Tetragonal YVIr2Al from first principles

This crystal was modelled from YTiIr2Al (I-4m2) by replacing Ti by V.

Method
Structure relaxed by r2SCAN in a DFT program. Relaxed separately: the hybrid HSE06, PBEsol and the machine-learned potential MACE-MPA-0.

Computing times, on virtual CPUs of a shared AMD EPYC server
Method | k-points | One run
r2SCAN | 10×10×10 | 52 s on 1 CPU
PBEsol | 10×10×10 | 37 s on 1 CPU
r2SCAN+rVV10 | 10×10×10 | 44 s on 1 CPU
HSEsol | 8×8×8 | 2 min on 4 CPUs
HSE06 | 8×8×8 | 70 s on 4 CPUs
MACE-MPA-0 | n/a | under 1 s on 1 CPU
PBEsol+DMFT (w2dynamics) | 12×12×12 | not given
One run is the wall time to compute the 5-atom cell from scratch, at fixed geometry with those k-points, plus any analysis of its bands, orbitals and charges, which differs between methods. DMFT's k-points and times are for primitive cells, which can have fewer atoms, and one run covers its bands and all the iterations of its loop.

HSE06 tends to make a metal's bands too wide and its moments too large, so a GGA is often nearer to measurement. The density of states is a broadened average over interpolated bands, and can be 20% or more from the value at the Fermi level itself.

Properties
Property | r2SCAN | HSE06 | PBEsol | MACE-MPA-0
Formation energy (eV/atom) | −0.830 | −0.850 | −0.694 | −0.727
Volume per atom (Å³) | 17.81 | 17.65 | 17.50 | 17.96
Bulk modulus (GPa) | n/a | n/a | 170 | 137
Density of states at E_F (states/eV per atom) | 1.09 | 0.90 | 1.12 | n/a
Shear modulus (GPa) | n/a | n/a | 27 | 39
Highest phonon at Γ (cm⁻¹) | 348 | 355 | 352 | 280

It has no band gap in r2SCAN. It has none in HSEsol or HSE06 either. Dynamical mean-field theory (PBEsol+DMFT in w2dynamics; U = 4.9 eV and J = 0.64 eV on V d) describes the paramagnet at 600 K. Such results depend on U and J. The paramagnet is a Fermi liquid. It has a mass enhancement of 1.2 and no large unscreened d moment.

Stability
At 0 K, r2SCAN finds no imaginary vibration at the zone centre.

Structure
data_YVIr2Al
_symmetry_space_group_name_H-M 'I-4m2'
_symmetry_Int_Tables_number 119
_cell_length_a 4.043
_cell_length_b 4.043
_cell_length_c 10.894
_cell_angle_alpha 90
_cell_angle_beta 90
_cell_angle_gamma 90
loop_
_atom_site_label
_atom_site_fract_x
_atom_site_fract_y
_atom_site_fract_z
Al1 0.5 0 0.25
V1 0 0.5 0.25
Y1 0 0 0
Ir1 0 0 0.3831